Relaxed structures: GaAl2Sb3

In GaAl2Sb3, every Sb atom was replaced by P, As or Bi. Each began in the structure of GaAl2Sb3, and the atoms and the lattice relaxed within its symmetry.

GaAl2Sb3 (Pmn21), relaxed in r2SCAN:
{"group": "Pmn2_1", "cell": {"a": 4.362, "b": 13.086, "c": 6.152}, "sites": [["Al", "2a", 0, 0.2511, 0.0003], ["Al", "2a", 0, 0.9161, 0.0006], ["Ga", "2a", 0, 0.5823, 0.9992], ["Sb", "2a", 0, 0.0835, 0.7512], ["Sb", "2a", 0, 0.4174, 0.7477], ["Sb", "2a", 0, 0.7488, 0.751]]}

GaAl2Sb3 (Pmn21), relaxed in PBEsol:
{"group": "Pmn2_1", "cell": {"a": 4.348, "b": 13.048, "c": 6.126}, "sites": [["Al", "2a", 0, 0.2512, 0.0002], ["Al", "2a", 0, 0.916, 0.0004], ["Ga", "2a", 0, 0.5822, 0.9995], ["Sb", "2a", 0, 0.0835, 0.7512], ["Sb", "2a", 0, 0.4175, 0.7475], ["Sb", "2a", 0, 0.7486, 0.7512]]}

GaAl2P3 (Pmn21), relaxed in r2SCAN:
{"group": "Pmn2_1", "cell": {"a": 3.87, "b": 11.609, "c": 5.466}, "sites": [["Al", "2a", 0, 0.2505, 0.0002], ["Al", "2a", 0, 0.9163, 0.0001], ["Ga", "2a", 0, 0.5827, 0.9998], ["P", "2a", 0, 0.0835, 0.7504], ["P", "2a", 0, 0.4169, 0.7493], ["P", "2a", 0, 0.7495, 0.7501]]}

GaAl2P3 (Pmn21), relaxed in PBEsol:
{"group": "Pmn2_1", "cell": {"a": 3.864, "b": 11.592, "c": 5.454}, "sites": [["Al", "2a", 0, 0.2507, 0.0002], ["Al", "2a", 0, 0.9162, 0], ["Ga", "2a", 0, 0.5825, 0], ["P", "2a", 0, 0.0835, 0.7505], ["P", "2a", 0, 0.4171, 0.749], ["P", "2a", 0, 0.7491, 0.7504]]}

GaAl2As3 (Pmn21), relaxed in PBEsol:
{"group": "Pmn2_1", "cell": {"a": 4.013, "b": 12.039, "c": 5.659}, "sites": [["Al", "2a", 0, 0.2503, 0.0003], ["Al", "2a", 0, 0.9164, 0.0003], ["As", "2a", 0, 0.0833, 0.7504], ["As", "2a", 0, 0.4168, 0.7492], ["As", "2a", 0, 0.7496, 0.7502], ["Ga", "2a", 0, 0.5827, 0.9995]]}

GaAl2Bi3 (Pmn21), relaxed in PBEsol:
{"group": "Pmn2_1", "cell": {"a": 4.504, "b": 13.515, "c": 6.299}, "sites": [["Al", "2a", 0, 0.2506, 0.0002], ["Al", "2a", 0, 0.9162, 0], ["Bi", "2a", 0, 0.0834, 0.7506], ["Bi", "2a", 0, 0.4172, 0.7485], ["Bi", "2a", 0, 0.7489, 0.7509], ["Ga", "2a", 0, 0.5824, 0.9998]]}

GaAl2Bi3 (Pmn21), held on the lattice of GaAl2Sb3, relaxed in r2SCAN:
{"group": "Pmn2_1", "cell": {"a": 4.362, "b": 13.086, "c": 6.152}, "sites": [["Al", "2a", 0, 0.2504, 0.0004], ["Al", "2a", 0, 0.916, 0.0006], ["Bi", "2a", 0, 0.0832, 0.751], ["Bi", "2a", 0, 0.4168, 0.7482], ["Bi", "2a", 0, 0.749, 0.7507], ["Ga", "2a", 0, 0.5822, 0.9991]]}

GaAl2Bi3 (Pmn21), held on the lattice of GaAl2Sb3, relaxed in PBEsol:
{"group": "Pmn2_1", "cell": {"a": 4.349, "b": 13.047, "c": 6.126}, "sites": [["Al", "2a", 0, 0.2498, 0.0003], ["Al", "2a", 0, 0.9153, 0.0003], ["Bi", "2a", 0, 0.0826, 0.7509], ["Bi", "2a", 0, 0.4163, 0.748], ["Bi", "2a", 0, 0.748, 0.7511], ["Ga", "2a", 0, 0.5813, 0.9993]]}
